Relaxed structures: NaZnSb

In NaZnSb, one Zn atom in 8 was replaced by Cu, Ga or Au. All runs used one cell of 24 atoms, in which the atoms and the lattice relaxed.

NaZnSb (P4/nmm), relaxed in r2SCAN (VASP):
{"group": "P4/nmm", "origin": 2, "cell": {"a": 4.424, "c": 7.43}, "sites": [["Na", "2c", 0.25, 0.25, 0.6573], ["Sb", "2c", 0.25, 0.25, 0.2227], ["Zn", "2a", 0.25, 0.75, 0]]}

Cu substituting for Zn in NaZnSb (P4/nmm), 1 in 8, relaxed in r2SCAN (VASP):
{"group": "I-4m2", "cell": {"a": 8.751, "c": 14.962}, "sites": [["Cu", "2a", 0, 0, 0], ["Na", "8i", 0, 0.2503, 0.3287], ["Na", "8i", 0, 0.2509, 0.8277], ["Sb", "8i", 0, 0.2452, 0.113], ["Sb", "8i", 0, 0.2519, 0.6091], ["Zn", "2b", 0, 0, 0.5], ["Zn", "4f", 0, 0.5, 0.0038], ["Zn", "8g", 0.242, 0.242, 0]]}

Cu substituting for Zn in NaZnSb (P4/nmm), 1 in 8, relaxed in PBEsol (VASP):
{"group": "I-4m2", "cell": {"a": 8.694, "c": 14.941}, "sites": [["Cu", "2a", 0, 0, 0], ["Na", "8i", 0, 0.2504, 0.3291], ["Na", "8i", 0, 0.2522, 0.826], ["Sb", "8i", 0, 0.2431, 0.1135], ["Sb", "8i", 0, 0.2528, 0.6079], ["Zn", "2b", 0, 0, 0.5], ["Zn", "4f", 0, 0.5, 0.0054], ["Zn", "8g", 0.2411, 0.2411, 0]]}

Ga substituting for Zn in NaZnSb (P4/nmm), 1 in 8, relaxed in r2SCAN (VASP):
{"group": "I-4m2", "cell": {"a": 8.97, "c": 14.698}, "sites": [["Ga", "2a", 0, 0, 0], ["Na", "8i", 0, 0.2482, 0.3287], ["Na", "8i", 0, 0.251, 0.8314], ["Sb", "8i", 0, 0.2484, 0.6131], ["Sb", "8i", 0, 0.2534, 0.1084], ["Zn", "2b", 0, 0, 0.5], ["Zn", "4f", 0, 0.5, 0.5035], ["Zn", "8g", 0.2445, 0.2445, 0.5]]}

Ga substituting for Zn in NaZnSb (P4/nmm), 1 in 8, relaxed in PBEsol (VASP):
{"group": "I-4m2", "cell": {"a": 8.911, "c": 14.675}, "sites": [["Ga", "2a", 0, 0, 0], ["Na", "8i", 0, 0.2478, 0.329], ["Na", "8i", 0, 0.2511, 0.8307], ["Sb", "8i", 0, 0.2485, 0.6129], ["Sb", "8i", 0, 0.2537, 0.1089], ["Zn", "2b", 0, 0, 0.5], ["Zn", "4f", 0, 0.5, 0.5036], ["Zn", "8g", 0.2451, 0.2451, 0.5]]}

Au substituting for Zn in NaZnSb (P4/nmm), 1 in 8, relaxed in r2SCAN (VASP):
{"group": "I-4m2", "cell": {"a": 8.79, "c": 14.992}, "sites": [["Au", "2a", 0, 0, 0], ["Na", "8i", 0, 0.244, 0.3297], ["Na", "8i", 0, 0.2491, 0.8288], ["Sb", "8i", 0, 0.2527, 0.6085], ["Sb", "8i", 0, 0.2549, 0.1164], ["Zn", "2b", 0, 0, 0.5], ["Zn", "4f", 0, 0.5, 0.0034], ["Zn", "8g", 0.242, 0.242, 0]]}

Au substituting for Zn in NaZnSb (P4/nmm), 1 in 8, relaxed in PBEsol (VASP):
{"group": "I-4m2", "cell": {"a": 8.736, "c": 14.961}, "sites": [["Au", "2a", 0, 0, 0], ["Na", "8i", 0, 0.2442, 0.3305], ["Na", "8i", 0, 0.2494, 0.8273], ["Sb", "8i", 0, 0.2536, 0.6076], ["Sb", "8i", 0, 0.2537, 0.1169], ["Zn", "2b", 0, 0, 0.5], ["Zn", "4f", 0, 0.5, 0.0044], ["Zn", "8g", 0.2411, 0.2411, 0]]}
